Relaxed structures: InBi

Films of InBi with (100) faces were cut to different thicknesses. Each has the bulk's composition, and bare surfaces. The in-plane lattice was held at the bulk's, and all atoms relaxed.

The (100) surface of InBi (P4/nmm), 12.2 Å film, relaxed in PBEsol (VASP):
10
Lattice="4.8967 0 0 0 4.8713 0 0 0 22.7935" pbc="T T F"
In 2.448 4.803 6.542
Bi 0 2.932 6.624
Bi 2.448 2.059 8.846
In 0 0.011 9.021
In 2.448 0.011 11.397
Bi 0 2.783 11.397
In 0 0.011 13.773
Bi 2.448 2.059 13.947
Bi 0 2.932 16.169
In 2.448 4.803 16.252

The (100) surface of InBi (P4/nmm), 14.7 Å film, relaxed in PBEsol (VASP):
12
Lattice="4.8967 0 0 0 4.8713 0 0 0 25.2419" pbc="T T F"
In 2.448 4.817 6.528
Bi 0 2.874 6.672
Bi 2.448 2.095 8.821
In 0 0.014 9.024
In 2.448 0.01 11.357
Bi 0 2.84 11.454
Bi 2.448 2.031 13.788
In 0 4.861 13.885
In 2.448 4.857 16.218
Bi 0 2.776 16.421
Bi 2.448 1.997 18.57
In 0 0.054 18.714
